VTa2TiN4 (P3m1)

This crystal was derived from CrRu2MoN4 (P3m1; itself made from MoN by substitution) by replacing Cr by V, then replacing Mo by Ti, then replacing Ru by Ta.

Structure relaxed by r2SCAN in the program VASP. Also run on that structure: RPA@r2SCAN (VASP). Relaxed separately: the machine-learned potential MACE-MPA-0.

Computing times, on virtual CPUs of a shared Intel Xeon server
Method | k-points | One run
r2SCAN (VASP) | 14×14×3 | not given
r2SCAN (GPAW) | 14×14×3 | 4.1 min on 8 CPUs
rSCAN (VASP) | 14×14×3 | not given
TM (VASP) | 14×14×3 | not given
RPA@r2SCAN (VASP) | n/a | not given
MACE-MPA-0 | n/a | under 1 s on 1 CPU
PBEsol+DMFT (w2dynamics) | 18×18×4 | not given
One run is the wall time to compute the 8-atom cell from scratch, at fixed geometry with those k-points, plus any analysis of its bands, orbitals and charges, which differs between methods. The RPA's time for a cell covers about twenty starts of its program, on the primitive cell and several k-meshes, which count as one run. DMFT's k-points and times are for primitive cells, which can have fewer atoms, and one run covers its bands and all the iterations of its loop.

The RPA's numerical error is about 5 meV per atom in a crystal with a clear gap and 15 in one without, or at times three times that, so it doesn't resolve smaller differences. The density of states is a broadened average over interpolated bands, and can be 20% or more from the value at the Fermi level itself.

The crystal is trigonal (P3m1). Its primitive cell in extended XYZ format, in Å:
8
Lattice="2.8847 0 0 -1.4423 2.4982 0 0 0 11.1433" pbc="T T T"
N 0 1.665 4.005
N 1.442 0.833 6.988
N 1.442 0.833 9.863
N 0 1.665 1.425
V 0 0 2.719
Ti 0 0 0.083
Ta 0 0 8.428
Ta 0 0 5.491

Method | Formation energy (eV/atom) | Volume per atom (Å³) | Bulk modulus (GPa) | Density of states at E_F (states/eV per atom)
r2SCAN | −1.317 | 10.04 | n/a | 0.40
RPA@r2SCAN | −1.187 | n/a | n/a | n/a
MACE-MPA-0 | −1.134 | 10.11 | 333 | n/a

It has no band gap in r2SCAN, and the states at the Fermi level are mainly Ti d, Ta d and V d. Dynamical mean-field theory (PBEsol+DMFT in w2dynamics; U = 4.6 eV and J = 0.57 eV on Ti d; U = 5.8 eV and J = 0.64 eV on V d; a static U of 6 eV on N p) describes the paramagnet at 600 K. Such results depend on U and J, and some true Mott insulators stay metals. The paramagnet is a Fermi liquid. It has a mass enhancement of 1.2 and no large unscreened d moment.

At 0 K, MACE-MPA-0 finds no imaginary vibration in a supercell of 32 atoms.